Relaxed structures: La4Se3O4

In La4Se3O4, one Se atom in 9 (13-fold site) was replaced by P or Sb. All runs used one cell of 33 atoms, in which the atoms and the lattice relaxed.

La4Se3O4 (Amm2), relaxed in PBEsol (VASP):
{"group": "Amm2", "cell": {"a": 8.409, "b": 4.074, "c": 13.104}, "sites": [["La", "2a", 0, 0, 0.9991], ["La", "2b", 0.5, 0, 0.9851], ["La", "4c", 0.2387, 0, 0.3145], ["O", "2a", 0, 0, 0.4116], ["O", "2b", 0.5, 0, 0.3869], ["O", "4c", 0.2445, 0, 0.9094], ["Se", "2a", 0, 0, 0.685], ["Se", "4c", 0.3471, 0, 0.6428]]}

P substituting for Se (13-fold site) in La4Se3O4 (Amm2), 1 in 9, spin-polarized, relaxed in PBEsol (VASP):
{"group": "Amm2", "cell": {"a": 8.327, "b": 12.258, "c": 13.092}, "sites": [["La", "2a", 0, 0, 0.0006], ["La", "2b", 0.5, 0, 0.0153], ["La", "4c", 0.2388, 0, 0.6843], ["La", "4d", 0, 0.1653, 0.4974], ["La", "4e", 0.5, 0.1667, 0.5128], ["La", "8f", 0.2369, 0.1683, 0.1853], ["O", "2a", 0, 0, 0.5873], ["O", "2b", 0.5, 0, 0.6092], ["O", "4c", 0.2443, 0, 0.093], ["O", "4d", 0, 0.168, 0.0857], ["O", "4e", 0.5, 0.1674, 0.1126], ["O", "8f", 0.2455, 0.167, 0.5909], ["P", "2a", 0, 0, 0.3116], ["Se", "4c", 0.2896, 0, 0.3688], ["Se", "4d", 0, 0.1653, 0.8144], ["Se", "8f", 0.3455, 0.1658, 0.8574]]}

Sb substituting for Se (13-fold site) in La4Se3O4 (Amm2), 1 in 9, spin-polarized, relaxed in PBEsol (VASP):
{"group": "Amm2", "cell": {"a": 8.389, "b": 12.328, "c": 13.168}, "sites": [["La", "2a", 0, 0, 0.0034], ["La", "2b", 0.5, 0, 0.014], ["La", "4c", 0.239, 0, 0.6853], ["La", "4d", 0, 0.1679, 0.5031], ["La", "4e", 0.5, 0.1651, 0.5125], ["La", "8f", 0.2418, 0.1697, 0.1836], ["O", "2a", 0, 0, 0.5892], ["O", "2b", 0.5, 0, 0.6106], ["O", "4c", 0.2465, 0, 0.0921], ["O", "4d", 0, 0.1676, 0.088], ["O", "4e", 0.5, 0.1682, 0.1101], ["O", "8f", 0.2464, 0.1661, 0.5911], ["Sb", "2a", 0, 0, 0.309], ["Se", "4c", 0.3169, 0, 0.3642], ["Se", "4d", 0, 0.1645, 0.8163], ["Se", "8f", 0.3459, 0.1663, 0.857]]}

Sb substituting for Se (13-fold site) in La4Se3O4 (Amm2), 1 in 9, spin-polarized, relaxed in r2SCAN (VASP):
{"group": "Amm2", "cell": {"a": 8.508, "b": 12.438, "c": 13.315}, "sites": [["La", "2a", 0, 0, 0.0037], ["La", "2b", 0.5, 0, 0.0159], ["La", "4c", 0.2381, 0, 0.6848], ["La", "4d", 0, 0.168, 0.5037], ["La", "4e", 0.5, 0.1646, 0.5138], ["La", "8f", 0.2414, 0.1701, 0.1831], ["O", "2a", 0, 0, 0.589], ["O", "2b", 0.5, 0, 0.6114], ["O", "4c", 0.2464, 0, 0.0917], ["O", "4d", 0, 0.1677, 0.0875], ["O", "4e", 0.5, 0.1683, 0.1114], ["O", "8f", 0.2465, 0.1663, 0.5908], ["Sb", "2a", 0, 0, 0.31], ["Se", "4c", 0.3133, 0, 0.3647], ["Se", "4d", 0, 0.164, 0.8146], ["Se", "8f", 0.351, 0.1663, 0.8567]]}
